Computed properties of LiBaGaF6 (P-31m)

LiBaGaF6 was built from LiBaGaF6 (P-31c; itself made from LiCaAlF6 by substitution) by rearranging the Li and Ga atoms into a pattern of space group P-31m.

PBE: plane-wave DFT (VASP), gave the structure
PET-MAD-S 1.6: machine-learned potential, relaxed for itself

Computing times, on virtual CPUs of a shared server
Method | k-points | One run
PBE (VASP) | 5×5×2 | 3.3 min on 2 CPUs
LAK (VASP) | 5×5×2 | 6.1 min on 2 CPUs
PET-MAD-S 1.6 | n/a | 1.5 s on 1 CPU
One run is the wall time to compute the 18-atom cell from scratch, at fixed geometry with those k-points, plus any analysis of its bands, orbitals and charges, which differs between methods.

An atom moved by 0.9 Å as the cell relaxed, so its bonds may not be those that it was built with. A machine-learned potential finds that this structure, once disturbed, distorts and gains at least 167 meV per atom.

The crystal is trigonal, P-31m (No. 162), with a = 5.325 Å, c = 11.511 Å. Its sites are Li 2c (1/3, 2/3, 0); Ga 2d (1/3, 2/3, 1/2); F 6k (0, 0.5591, 0.1128), 6k (0, 0.3770, 0.4104); Ba 2e (0, 0, 0.1752). Ba has 3 F at 2.46 Å; Li has 6 F at 2.04 Å; Ga has 6 F at 1.96 Å.

At 0 K, PET-MAD-S 1.6 finds it unstable, with imaginary vibration at the zone centre (down to 103i cm⁻¹). In PBE another ordering, of space group P-31c, lies 307 meV/atom lower.

Property | PBE | PET-MAD-S 1.6
Formation energy (eV/atom) | −2.852 | −3.149
Volume per atom (Å³) | 15.71 | 14.03
Bulk modulus (GPa) | n/a | 33

It has no band gap in PBE.